Relaxed structures: TiZn3

Films of TiZn3 with (111) faces were cut to different thicknesses. Each has the bulk's composition, and bare surfaces. The in-plane lattice was held at the bulk's, and all atoms relaxed.

The (111) surface of TiZn3 (Pm-3m), 4.5 Å film, relaxed in PBEsol (Quantum ESPRESSO):
8
Lattice="5.4455 0 0 -2.7227 4.7159 0 0 0 15.2265" pbc="T T F"
Zn 0 1.479 6.308
Zn -1.442 3.977 6.308
Zn 1.442 3.977 6.308
Ti 2.723 1.572 6.959
Ti 0 3.144 8.267
Zn 1.28 0.739 8.919
Zn 4.165 0.739 8.919
Zn 2.723 3.237 8.919

The (111) surface of TiZn3 (Pm-3m), 6.7 Å film, relaxed in PBEsol (Quantum ESPRESSO):
12
Lattice="5.4455 0 0 -2.7227 4.7159 0 0 0 17.453" pbc="T T F"
Zn 0 1.528 6.523
Ti 2.723 1.572 6.49
Zn -1.399 3.952 6.523
Zn 1.399 3.952 6.523
Zn 1.361 0.786 8.727
Zn 4.084 0.786 8.727
Ti 0 3.144 8.727
Zn 2.723 3.144 8.727
Zn 2.723 0.044 10.93
Zn 1.399 2.336 10.93
Zn 4.046 2.336 10.93
Ti 0 0 10.963

The (111) surface of TiZn3 (Pm-3m), 8.9 Å film, relaxed in PBEsol (Quantum ESPRESSO):
16
Lattice="5.4455 0 0 -2.7227 4.7159 0 0 0 19.6796" pbc="T T F"
Zn 0 1.499 6.424
Zn -1.425 3.967 6.424
Zn 1.425 3.967 6.424
Ti 2.723 1.572 6.73
Ti 0 3.144 8.456
Zn 1.324 0.764 8.807
Zn 4.122 0.764 8.807
Zn 2.723 3.187 8.807
Zn -1.324 2.38 10.872
Zn 1.324 2.38 10.872
Zn 0 4.673 10.872
Ti 0 0 11.223
Ti 2.723 1.572 12.949
Zn 0 1.645 13.256
Zn -1.298 3.893 13.256
Zn 1.298 3.893 13.256
